Trigonal TaSn3SSe7 from first principles

The starting structure is that of SnSe2 (P-3m1), with 1/4 of the Sn replaced by Ta and 1/8 of the Se replaced by S in one ordered arrangement.

Method
Structure relaxed by r2SCAN+D3(BJ) in our DFT code. Relaxed separately: the hybrid HSE06+D3(BJ) (our DFT code) and rVV10 (our DFT code).

Computing times, on virtual CPUs of a shared AMD EPYC server
Method | k-points | One run
r2SCAN+D3(BJ) (our DFT code) | 9×9×1 | 78 s on 1 CPU
r2SCAN+D3(BJ) (VASP) | 9×9×1 | not given
rVV10 (our DFT code) | 9×9×1 | 58 s on 1 CPU
SCAN (VASP) | 9×9×1 | not given
HSE06+D3(BJ) (our DFT code) | 9×9×1 | 91 s on 6 CPUs
One run is the wall time to compute the 12-atom cell from scratch, at fixed geometry with those k-points, plus any analysis of its bands, orbitals and charges, which differs between methods.

The formation energy's elemental references include the S8 molecule. HSE06+D3(BJ) (our DFT code): In tests on layered crystals, this functional made a layer's own lattice about 1% too small, and put the layers about 3% too close. HSE06+D3(BJ) tends to make a metal's bands too wide and its moments too large, so a GGA is often nearer to measurement. The density of states is a broadened average over interpolated bands, and can be 20% or more from the value at the Fermi level itself.

Properties
Formation energy (eV/atom): r2SCAN+D3(BJ) gives −0.545, HSE06+D3(BJ) gives −0.539, rVV10 gives −0.394
Volume per atom (Å³): r2SCAN+D3(BJ) gives 24.79, HSE06+D3(BJ) gives 23.14, rVV10 gives 25.62
Bulk modulus (GPa): rVV10 gives 36
Density of states within 0.4 eV of E_F (states/eV per atom): r2SCAN+D3(BJ) gives 0.21, HSE06+D3(BJ) gives 0.16, rVV10 gives 0.26
Shear modulus (GPa): rVV10 gives 19
Highest phonon at Γ (cm⁻¹): rVV10 gives 297

It has no band gap in r2SCAN+D3(BJ), and the states at the Fermi level are mainly Ta d. It has none in HSE06+D3(BJ) either. BEEF-vdW in the program VASP disagrees on the volume per atom, giving 27.71 Å³.

Stability
At 0 K, rVV10 finds no imaginary vibration at the zone centre.

Structure
The crystal is trigonal (P3m1). Its primitive cell in fractional coordinates:
a, b, c = 3.724, 3.724, 24.771 Å; α, β, γ = 90°, 90°, 120°
S 0.3333 0.6667 0.5672
Se 0.6667 0.3333 0.187
Se 0.3333 0.6667 0.06
Se 0.6667 0.3333 0.444
Se 0.3333 0.6667 0.3167
Se 0.6667 0.3333 0.6848
Se 0.6667 0.3333 0.9302
Se 0.3333 0.6667 0.8082
Sn 0 0 0.9951
Sn 0 0 0.2518
Sn 0 0 0.5086
Ta 0 0 0.7464